Relaxed structures: C7H6ClNO2

Hydrostatic pressure was applied to C7H6ClNO2. The atoms and the lattice relaxed at each pressure.

C7H6ClNO2 (P-1), relaxed in HSE06+D3 (VASP):
{"group": "P-1", "cell": {"a": 3.82, "b": 5.644, "c": 17.287, "alpha": 94.92, "beta": 94.38, "gamma": 102.52}, "sites": [["C", "2i", 0.0878, 0.2394, 0.0719], ["C", "2i", 0.1261, 0.6553, 0.2881], ["C", "2i", 0.145, 0.8029, 0.357], ["C", "2i", 0.295, 0.7538, 0.2258], ["C", "2i", 0.2958, 0.6141, 0.1494], ["C", "2i", 0.3314, 0.0443, 0.3599], ["C", "2i", 0.4765, 0.9974, 0.236], ["Cl", "2i", 0.3535, 0.2374, 0.4434], ["H", "2i", 0.0173, 0.7343, 0.4067], ["H", "2i", 0.0219, 0.5327, 0.7163], ["H", "2i", 0.0537, 0.6896, 0.9747], ["H", "2i", 0.0577, 0.9424, 0.919], ["H", "2i", 0.3587, 0.2374, 0.0571], ["H", "2i", 0.386, 0.9208, 0.8109], ["N", "2i", 0.4949, 0.1413, 0.3017], ["O", "2i", 0.1001, 0.3866, 0.1444], ["O", "2i", 0.4602, 0.6981, 0.0967]]}

C7H6ClNO2 (P-1), relaxed in rVV10 (our DFT code):
{"group": "P-1", "cell": {"a": 3.719, "b": 5.555, "c": 17.173, "alpha": 94.48, "beta": 94.41, "gamma": 100.42}, "sites": [["C", "2i", 0.0703, 0.2321, 0.0703], ["C", "2i", 0.1159, 0.6527, 0.2906], ["C", "2i", 0.137, 0.8018, 0.3605], ["C", "2i", 0.2852, 0.7513, 0.2267], ["C", "2i", 0.2857, 0.61, 0.1494], ["C", "2i", 0.3244, 0.0447, 0.3625], ["C", "2i", 0.4684, 0.9968, 0.2363], ["Cl", "2i", 0.3479, 0.2428, 0.4483], ["H", "2i", 0.0108, 0.7334, 0.4115], ["H", "2i", 0.0344, 0.5359, 0.7134], ["H", "2i", 0.0742, 0.9514, 0.92], ["H", "2i", 0.0805, 0.6898, 0.9757], ["H", "2i", 0.3482, 0.2279, 0.0544], ["H", "2i", 0.3941, 0.9208, 0.8116], ["N", "2i", 0.4884, 0.1428, 0.3032], ["O", "2i", 0.0833, 0.3801, 0.1452], ["O", "2i", 0.4538, 0.6919, 0.0955]]}

C7H6ClNO2 (P-1), relaxed in r2SCAN+D3(BJ) (our DFT code):
{"group": "P-1", "cell": {"a": 3.724, "b": 5.599, "c": 17.11, "alpha": 94.67, "beta": 95.38, "gamma": 101.11}, "sites": [["C", "2i", 0.0928, 0.2326, 0.0708], ["C", "2i", 0.1273, 0.6517, 0.2887], ["C", "2i", 0.1449, 0.8006, 0.3582], ["C", "2i", 0.2963, 0.7495, 0.2257], ["C", "2i", 0.3002, 0.6077, 0.1491], ["C", "2i", 0.3287, 0.0424, 0.3605], ["C", "2i", 0.4761, 0.9938, 0.2357], ["Cl", "2i", 0.3464, 0.2391, 0.4452], ["H", "2i", 0.0186, 0.7333, 0.4086], ["H", "2i", 0.0191, 0.5364, 0.7158], ["H", "2i", 0.0529, 0.9491, 0.9202], ["H", "2i", 0.0531, 0.6932, 0.9765], ["H", "2i", 0.3707, 0.2298, 0.057], ["H", "2i", 0.3865, 0.9251, 0.8116], ["N", "2i", 0.4923, 0.1396, 0.302], ["O", "2i", 0.1022, 0.3801, 0.1446], ["O", "2i", 0.4671, 0.6886, 0.0961]]}

C7H6ClNO2 (P-1), at 1.5 GPa, relaxed in HSE06+D3 (VASP):
{"group": "P-1", "cell": {"a": 3.639, "b": 5.472, "c": 16.825, "alpha": 94.11, "beta": 94.48, "gamma": 100.5}, "sites": [["C", "2i", 0.0943, 0.2291, 0.0701], ["C", "2i", 0.1274, 0.6497, 0.2908], ["C", "2i", 0.1455, 0.7993, 0.3612], ["C", "2i", 0.3005, 0.7495, 0.2264], ["C", "2i", 0.3047, 0.6073, 0.1487], ["C", "2i", 0.3325, 0.0446, 0.3629], ["C", "2i", 0.4854, 0.9962, 0.2359], ["Cl", "2i", 0.3512, 0.2422, 0.4476], ["H", "2i", 0.0144, 0.73, 0.4125], ["H", "2i", 0.0247, 0.5405, 0.7131], ["H", "2i", 0.0516, 0.6916, 0.9777], ["H", "2i", 0.0566, 0.9552, 0.9205], ["H", "2i", 0.3726, 0.9209, 0.8124], ["H", "2i", 0.3763, 0.2213, 0.0549], ["N", "2i", 0.4992, 0.8574, 0.6971], ["O", "2i", 0.1044, 0.3774, 0.1443], ["O", "2i", 0.4754, 0.6916, 0.0944]]}

C7H6ClNO2 (P-1), at 1.5 GPa, relaxed in rVV10 (our DFT code):
{"group": "P-1", "cell": {"a": 3.585, "b": 5.428, "c": 16.78, "alpha": 93.59, "beta": 94.69, "gamma": 99.04}, "sites": [["C", "2i", 0.0884, 0.2234, 0.0686], ["C", "2i", 0.1261, 0.6462, 0.2922], ["C", "2i", 0.1445, 0.7969, 0.3631], ["C", "2i", 0.2993, 0.7465, 0.2267], ["C", "2i", 0.3037, 0.6039, 0.1486], ["C", "2i", 0.3312, 0.0431, 0.3641], ["C", "2i", 0.4837, 0.995, 0.2356], ["Cl", "2i", 0.3464, 0.2454, 0.4502], ["H", "2i", 0.0148, 0.7274, 0.4153], ["H", "2i", 0.0269, 0.5444, 0.7114], ["H", "2i", 0.0618, 0.962, 0.9215], ["H", "2i", 0.0643, 0.6922, 0.9789], ["H", "2i", 0.3738, 0.9218, 0.8133], ["H", "2i", 0.3759, 0.2149, 0.0531], ["N", "2i", 0.4995, 0.1429, 0.3033], ["O", "2i", 0.0979, 0.3719, 0.1447], ["O", "2i", 0.4785, 0.6864, 0.0934]]}

C7H6ClNO2 (P-1), at 3 GPa, relaxed in HSE06+D3 (VASP):
{"group": "P-1", "cell": {"a": 3.539, "b": 5.376, "c": 16.57, "alpha": 93.48, "beta": 94.81, "gamma": 99.48}, "sites": [["C", "2i", 0.0961, 0.2234, 0.0691], ["C", "2i", 0.1275, 0.6462, 0.2919], ["C", "2i", 0.1442, 0.797, 0.3628], ["C", "2i", 0.3043, 0.747, 0.2266], ["C", "2i", 0.3085, 0.6038, 0.1482], ["C", "2i", 0.334, 0.0443, 0.3642], ["C", "2i", 0.4906, 0.9959, 0.2355], ["Cl", "2i", 0.3495, 0.2448, 0.449], ["H", "2i", 0.0103, 0.7272, 0.415], ["H", "2i", 0.0277, 0.5453, 0.7117], ["H", "2i", 0.0525, 0.6931, 0.9796], ["H", "2i", 0.0592, 0.9623, 0.9214], ["H", "2i", 0.3631, 0.9208, 0.8134], ["H", "2i", 0.385, 0.2121, 0.0541], ["N", "2i", 0.4953, 0.8565, 0.697], ["O", "2i", 0.1057, 0.3723, 0.1442], ["O", "2i", 0.4843, 0.6881, 0.0931]]}

C7H6ClNO2 (P-1), at 3 GPa, relaxed in rVV10 (our DFT code):
{"group": "P-1", "cell": {"a": 3.504, "b": 5.345, "c": 16.541, "alpha": 92.92, "beta": 95.11, "gamma": 98.31}, "sites": [["C", "2i", 0.0952, 0.2177, 0.0679], ["C", "2i", 0.1281, 0.6425, 0.293], ["C", "2i", 0.1462, 0.794, 0.3645], ["C", "2i", 0.3043, 0.7442, 0.2267], ["C", "2i", 0.3106, 0.6007, 0.1481], ["C", "2i", 0.3336, 0.0427, 0.365], ["C", "2i", 0.4903, 0.9947, 0.2352], ["Cl", "2i", 0.345, 0.2472, 0.4512], ["H", "2i", 0.0136, 0.7237, 0.4174], ["H", "2i", 0.028, 0.5495, 0.7104], ["H", "2i", 0.0586, 0.6943, 0.9808], ["H", "2i", 0.0587, 0.9693, 0.9221], ["H", "2i", 0.3629, 0.9215, 0.8142], ["H", "2i", 0.3891, 0.2068, 0.053], ["N", "2i", 0.4954, 0.8563, 0.6967], ["O", "2i", 0.1028, 0.3668, 0.1446], ["O", "2i", 0.4892, 0.684, 0.0922]]}

C7H6ClNO2 (P-1), at 4.5 GPa, relaxed in HSE06+D3 (VASP):
{"group": "P-1", "cell": {"a": 3.462, "b": 5.301, "c": 16.364, "alpha": 93.0, "beta": 95.1, "gamma": 98.72}, "sites": [["C", "2i", 0.099, 0.2181, 0.0683], ["C", "2i", 0.1264, 0.6432, 0.2928], ["C", "2i", 0.1441, 0.7951, 0.3644], ["C", "2i", 0.305, 0.7449, 0.2265], ["C", "2i", 0.3125, 0.6003, 0.1479], ["C", "2i", 0.3344, 0.0443, 0.3652], ["C", "2i", 0.494, 0.9955, 0.2352], ["Cl", "2i", 0.3476, 0.2468, 0.4504], ["H", "2i", 0.0079, 0.7247, 0.4171], ["H", "2i", 0.0319, 0.5495, 0.7109], ["H", "2i", 0.0522, 0.6949, 0.9812], ["H", "2i", 0.0591, 0.9691, 0.9222], ["H", "2i", 0.357, 0.9209, 0.8142], ["H", "2i", 0.3937, 0.2049, 0.0535], ["N", "2i", 0.4929, 0.8557, 0.6968], ["O", "2i", 0.107, 0.3675, 0.1441], ["O", "2i", 0.4913, 0.685, 0.0921]]}

C7H6ClNO2 (P-1), at 4.5 GPa, relaxed in rVV10 (our DFT code):
{"group": "P-1", "cell": {"a": 3.436, "b": 5.282, "c": 16.391, "alpha": 92.6, "beta": 95.21, "gamma": 97.64}, "sites": [["C", "2i", 0.0986, 0.2139, 0.0672], ["C", "2i", 0.1289, 0.6397, 0.2935], ["C", "2i", 0.1458, 0.7913, 0.3655], ["C", "2i", 0.3071, 0.7428, 0.2266], ["C", "2i", 0.3148, 0.5985, 0.1476], ["C", "2i", 0.3329, 0.0419, 0.3657], ["C", "2i", 0.4947, 0.9949, 0.235], ["Cl", "2i", 0.3405, 0.2486, 0.4521], ["H", "2i", 0.0115, 0.72, 0.4188], ["H", "2i", 0.0293, 0.5532, 0.71], ["H", "2i", 0.0566, 0.6941, 0.9818], ["H", "2i", 0.0586, 0.9738, 0.9226], ["H", "2i", 0.356, 0.9207, 0.8147], ["H", "2i", 0.3974, 0.2, 0.0525], ["N", "2i", 0.4932, 0.8558, 0.6964], ["O", "2i", 0.1055, 0.3633, 0.1445], ["O", "2i", 0.4953, 0.682, 0.0911]]}

C7H6ClNO2 (P-1), at 4.5 GPa, relaxed in r2SCAN+D3(BJ) (our DFT code):
{"group": "P-1", "cell": {"a": 3.425, "b": 5.294, "c": 16.237, "alpha": 92.57, "beta": 96.03, "gamma": 98.14}, "sites": [["C", "2i", 0.1095, 0.212, 0.0679], ["C", "2i", 0.1318, 0.6382, 0.2929], ["C", "2i", 0.1473, 0.7907, 0.3647], ["C", "2i", 0.3102, 0.7399, 0.2262], ["C", "2i", 0.3195, 0.5949, 0.1475], ["C", "2i", 0.3336, 0.0403, 0.3647], ["C", "2i", 0.4969, 0.991, 0.2346], ["Cl", "2i", 0.3387, 0.2464, 0.4504], ["H", "2i", 0.0122, 0.7212, 0.4179], ["H", "2i", 0.0249, 0.5544, 0.7106], ["H", "2i", 0.0437, 0.6998, 0.9825], ["H", "2i", 0.0468, 0.9751, 0.9223], ["H", "2i", 0.3531, 0.9265, 0.8151], ["H", "2i", 0.4088, 0.2002, 0.0545], ["N", "2i", 0.493, 0.859, 0.6973], ["O", "2i", 0.113, 0.3615, 0.1443], ["O", "2i", 0.4994, 0.3229, 0.9084]]}

C7H6ClNO2 (P-1), at 6 GPa, relaxed in HSE06+D3 (VASP):
{"group": "P-1", "cell": {"a": 3.404, "b": 5.245, "c": 16.215, "alpha": 92.64, "beta": 95.31, "gamma": 98.15}, "sites": [["C", "2i", 0.1011, 0.2149, 0.0678], ["C", "2i", 0.1263, 0.6408, 0.2933], ["C", "2i", 0.1436, 0.7931, 0.3653], ["C", "2i", 0.3074, 0.7434, 0.2266], ["C", "2i", 0.3147, 0.5986, 0.1475], ["C", "2i", 0.3343, 0.0439, 0.3658], ["C", "2i", 0.4971, 0.9953, 0.235], ["Cl", "2i", 0.3459, 0.2483, 0.4512], ["H", "2i", 0.0058, 0.7223, 0.4185], ["H", "2i", 0.0344, 0.5527, 0.7102], ["H", "2i", 0.0514, 0.6951, 0.9822], ["H", "2i", 0.0594, 0.9732, 0.9225], ["H", "2i", 0.3513, 0.9208, 0.8148], ["H", "2i", 0.4003, 0.1997, 0.0532], ["N", "2i", 0.4909, 0.8552, 0.6967], ["O", "2i", 0.1087, 0.3643, 0.144], ["O", "2i", 0.4964, 0.6835, 0.0912]]}

C7H6ClNO2 (P-1), at 6 GPa, relaxed in rVV10 (our DFT code):
{"group": "P-1", "cell": {"a": 3.389, "b": 5.236, "c": 16.243, "alpha": 92.19, "beta": 95.57, "gamma": 97.29}, "sites": [["C", "2i", 0.1031, 0.2107, 0.0668], ["C", "2i", 0.1293, 0.6375, 0.2939], ["C", "2i", 0.146, 0.7894, 0.3662], ["C", "2i", 0.3097, 0.7415, 0.2265], ["C", "2i", 0.3184, 0.5969, 0.1474], ["C", "2i", 0.3341, 0.0415, 0.3663], ["C", "2i", 0.4989, 0.9946, 0.2348], ["Cl", "2i", 0.3393, 0.2492, 0.4526], ["H", "2i", 0.009, 0.7176, 0.4197], ["H", "2i", 0.0316, 0.5561, 0.7096], ["H", "2i", 0.0525, 0.6955, 0.9832], ["H", "2i", 0.0564, 0.978, 0.9231], ["H", "2i", 0.348, 0.9206, 0.815], ["H", "2i", 0.4058, 0.1954, 0.0525], ["N", "2i", 0.4902, 0.8553, 0.6964], ["O", "2i", 0.108, 0.3606, 0.1444], ["O", "2i", 0.4987, 0.3193, 0.9096]]}
